Relaxed structures: Si3N4

Biaxial strain was applied to Si3N4 in the (0001) plane. Positive strain is tensile. The atoms and the rest of the lattice relaxed, so that the only stress is the imposed one.

Si3N4 (P31c), +2% biaxial strain in the (0001) plane, relaxed in PBE (VASP):
{"group": "P31c", "cell": {"a": 7.965, "c": 5.602}, "sites": [["N", "2a", 0, 0, 0.4889], ["N", "2b", "1/3", "2/3", 0.1433], ["N", "6c", 0.0087, 0.3205, 0.2324], ["N", "6c", 0.0457, 0.6553, 0.4708], ["Si", "6c", 0.0844, 0.5697, 0.1963], ["Si", "6c", 0.0882, 0.253, 0.4886]]}

Si3N4 (P31c), +2% biaxial strain in the (0001) plane, other dimensions held, relaxed in PBE (VASP):
{"group": "P31c", "cell": {"a": 7.965, "c": 5.66}, "sites": [["N", "2a", 0, 0, 0.4881], ["N", "2b", "1/3", "2/3", 0.1454], ["N", "6c", 0.0086, 0.3201, 0.2318], ["N", "6c", 0.0456, 0.655, 0.4708], ["Si", "6c", 0.0839, 0.5698, 0.1971], ["Si", "6c", 0.0876, 0.2531, 0.4878]]}
